Relaxed structures: Ti3In2

The outermost plane of In on both faces of a (10-11) film of Ti3In2 was replaced by Al, Cd or Tl. The film has 10 atoms in its cell. They relaxed, at the in-plane lattice that an earlier step gave it.

A (10-11) film of Ti3In2, about 8 Å thick ({411} on the underlying cubic axes), spin-polarized, relaxed in PBEsol:
10
Lattice="4.6508 0 0 -2.3254 5.06 0 0 0 20.0118" pbc="T T F"
In 0 1.793 6.571
Ti 2.325 3.805 7.332
Ti 2.325 0.967 7.986
Ti 0 3.37 8.844
In 0 0.475 9.633
In 2.325 2.731 10.379
Ti 0 4.896 11.168
Ti 0 2.239 12.026
Ti 2.325 4.461 12.68
In 2.325 1.413 13.441

A (10-11) film of Ti3In2, about 8 Å thick ({411} on the underlying cubic axes), with Al for the outermost In, spin-polarized, relaxed in PBEsol:
10
Lattice="4.6508 0 0 -2.3254 5.06 0 0 0 19.8704" pbc="T T F"
Al 0 1.742 6.719
Ti 2.325 3.68 7.257
Ti 2.325 1.04 7.959
Ti 0 3.346 8.807
In 0 0.448 9.508
In 2.325 2.758 10.363
Ti 0 4.92 11.063
Ti 0 2.166 11.912
Ti 2.325 4.586 12.614
Al 2.325 1.464 13.152

A (10-11) film of Ti3In2, about 8 Å thick ({411} on the underlying cubic axes), with Cd for the outermost In, spin-polarized, relaxed in PBEsol:
10
Lattice="4.6508 0 0 -2.3254 5.06 0 0 0 19.8704" pbc="T T F"
Cd 0 1.838 6.427
Ti 2.325 3.784 7.297
Ti 2.325 1.022 7.923
Ti 0 3.362 8.755
In 0 0.477 9.562
In 2.325 2.729 10.308
Ti 0 4.904 11.115
Ti 0 2.184 11.947
Ti 2.325 4.482 12.574
Cd 2.325 1.368 13.443

A (10-11) film of Ti3In2, about 8 Å thick ({411} on the underlying cubic axes), with Tl for the outermost In, spin-polarized, relaxed in PBEsol:
10
Lattice="4.6508 0 0 -2.3254 5.06 0 0 0 19.8704" pbc="T T F"
Tl 0 1.768 6.465
Ti 2.325 3.807 7.268
Ti 2.325 0.956 7.909
Ti 0 3.379 8.762
In 0 0.48 9.574
In 2.325 2.726 10.296
Ti 0 4.887 11.108
Ti 0 2.25 11.962
Ti 2.325 4.459 12.603
Tl 2.325 1.438 13.405
